Relaxed structures: Mg6CdZnS8

One point defect at a time was put into Mg6CdZnS8: Cd-on-Mg antisite (site 1 of 3); Mg vacancy (site 2 of 3). The perfect cell has 32 atoms. Its lattice was held, and the atoms relaxed.

Mg6CdZnS8 (P4/mmm), relaxed in r2SCAN+D4:
{"group": "P4/mmm", "cell": {"a": 5.214, "c": 10.383}, "sites": [["Cd", "1b", 0, 0, 0.5], ["Mg", "1c", 0.5, 0.5, 0], ["Mg", "1d", 0.5, 0.5, 0.5], ["Mg", "4i", 0, 0.5, 0.2462], ["S", "2e", 0, 0.5, 0.5], ["S", "2f", 0, 0.5, 0], ["S", "2g", 0, 0, 0.2379], ["S", "2h", 0.5, 0.5, 0.251], ["Zn", "1a", 0, 0, 0]]}

A neutral Cd-on-Mg antisite (site 1 of 3) in Mg6CdZnS8 (P4/mmm), 32-atom cell, relaxed in r2SCAN:
{"group": "I4/mmm", "cell": {"a": 7.403, "c": 20.845}, "sites": [["Cd", "2b", 0, 0, 0.5], ["Cd", "4d", 0, 0.5, 0.25], ["Mg", "2a", 0, 0, 0], ["Mg", "4e", 0, 0, 0.2489], ["Mg", "16m", 0.2497, 0.2497, 0.1235], ["S", "4e", 0, 0, 0.126], ["S", "4e", 0, 0, 0.3716], ["S", "8f", 0.25, 0.25, 0.25], ["S", "8g", 0, 0.5, 0.1187], ["S", "8h", 0.2453, 0.2453, 0], ["Zn", "4c", 0, 0.5, 0]]}

A neutral Cd-on-Mg antisite (site 1 of 3) in Mg6CdZnS8 (P4/mmm), 32-atom cell, relaxed in PBEsol:
{"group": "I4/mmm", "cell": {"a": 7.36, "c": 20.735}, "sites": [["Cd", "2b", 0, 0, 0.5], ["Cd", "4d", 0, 0.5, 0.25], ["Mg", "2a", 0, 0, 0], ["Mg", "4e", 0, 0, 0.2488], ["Mg", "16m", 0.2499, 0.2499, 0.1236], ["S", "4e", 0, 0, 0.1258], ["S", "4e", 0, 0, 0.3717], ["S", "8f", 0.25, 0.25, 0.25], ["S", "8g", 0, 0.5, 0.1187], ["S", "8h", 0.2459, 0.2459, 0], ["Zn", "4c", 0, 0.5, 0]]}

A neutral Cd-on-Mg antisite (site 1 of 3) in Mg6CdZnS8 (P4/mmm), 32-atom cell, relaxed in r2SCAN+D4:
{"group": "I4/mmm", "cell": {"a": 7.374, "c": 20.766}, "sites": [["Cd", "2b", 0, 0, 0.5], ["Cd", "4d", 0, 0.5, 0.25], ["Mg", "2a", 0, 0, 0], ["Mg", "4e", 0, 0, 0.2489], ["Mg", "16m", 0.2498, 0.2498, 0.1235], ["S", "4e", 0, 0, 0.126], ["S", "4e", 0, 0, 0.3715], ["S", "8f", 0.25, 0.25, 0.25], ["S", "8g", 0, 0.5, 0.1188], ["S", "8h", 0.2452, 0.2452, 0], ["Zn", "4c", 0, 0.5, 0]]}

A neutral Mg vacancy (site 2 of 3) in Mg6CdZnS8 (P4/mmm), 32-atom cell, spin-polarized, relaxed in r2SCAN:
31
Lattice="-5.2347 -5.2347 0 5.2347 -5.2347 0 0 5.2347 10.4226" pbc="T T T"
Zn 0 -10.369 0.029
Zn 0 -5.335 0.029
Mg -2.578 -7.852 0.05
Mg 2.578 -7.852 0.05
S 0 -5.172 2.45
Mg 0 -2.617 2.548
S 0 -0.063 2.45
Mg -2.617 -5.235 2.561
Mg 2.617 -5.235 2.561
S -2.556 -2.617 2.622
S 2.556 -2.617 2.622
Cd 0 -5.27 5.128
Cd 0 0.036 5.128
Mg -2.657 -2.617 5.182
Mg 2.657 -2.617 5.182
S -2.617 0 5.221
S 2.617 0 5.221
S 0 -2.617 5.252
S 0 2.617 5.342
S -2.611 -2.617 7.818
S 2.611 -2.617 7.818
Mg 0 -2.617 7.854
Mg -2.617 0 7.857
Mg 2.617 0 7.857
Mg 0 2.617 7.861
S 0 -5.234 7.956
S 0 -0.001 7.956
S 0 -2.617 10.359
S -2.617 0 10.417
S 2.617 0 10.417
S 0 2.617 10.392

A neutral Mg vacancy (site 2 of 3) in Mg6CdZnS8 (P4/mmm), 32-atom cell, spin-polarized, relaxed in PBEsol:
31
Lattice="-5.204 -5.204 0 5.204 -5.204 0 0 5.204 10.3677" pbc="T T T"
Zn 0 -10.324 0.024
Zn 0 -5.288 0.024
Mg -2.565 -7.806 0.051
Mg 2.565 -7.806 0.051
S 0 -5.149 2.44
S 0 -0.055 2.44
Mg 0 -2.602 2.542
Mg -2.602 -5.204 2.551
Mg 2.602 -5.204 2.551
S -2.551 -2.602 2.611
S 2.551 -2.602 2.611
Cd 0 -5.239 5.097
Cd 0 0.035 5.097
Mg -2.639 -2.602 5.156
S 0 -2.602 5.226
Mg 2.639 -2.602 5.156
S -2.602 0 5.196
S 2.602 0 5.196
S 0 2.602 5.308
S -2.595 -2.602 7.777
Mg 0 -2.602 7.82
S 2.595 -2.602 7.777
Mg -2.602 0 7.81
Mg 2.602 0 7.81
Mg 0 2.602 7.814
S 0 -5.204 7.908
S 0 0 7.908
S 0 -2.602 10.317
S 0 2.602 10.335
S -2.602 0 10.36
S 2.602 0 10.36

A neutral Mg vacancy (site 2 of 3) in Mg6CdZnS8 (P4/mmm), 32-atom cell, spin-polarized, relaxed in r2SCAN+D4:
31
Lattice="-5.2143 -5.2143 0 5.2143 -5.2143 0 0 5.2143 10.3832" pbc="T T T"
Zn 0 -10.336 0.028
Zn 0 -5.307 0.028
Mg -2.568 -7.821 0.051
Mg 2.568 -7.821 0.051
S 0 -5.157 2.444
S 0 -0.057 2.444
Mg 0 -2.607 2.541
Mg -2.607 -5.214 2.553
Mg 2.607 -5.214 2.553
S -2.552 -2.607 2.613
S 2.552 -2.607 2.613
Cd 0 -5.249 5.11
Cd 0 0.035 5.11
Mg -2.647 -2.607 5.162
S 0 -2.607 5.231
Mg 2.647 -2.607 5.162
S -2.607 0 5.202
S 2.607 0 5.202
S 0 2.607 5.317
S -2.601 -2.607 7.789
Mg 0 -2.607 7.827
S 2.601 -2.607 7.789
Mg -2.607 0 7.825
Mg 2.607 0 7.825
Mg 0 2.607 7.829
S 0 -5.213 7.922
S 0 -0.001 7.922
S 0 -2.607 10.327
S -2.607 0 10.377
S 2.607 0 10.377
S 0 2.607 10.352
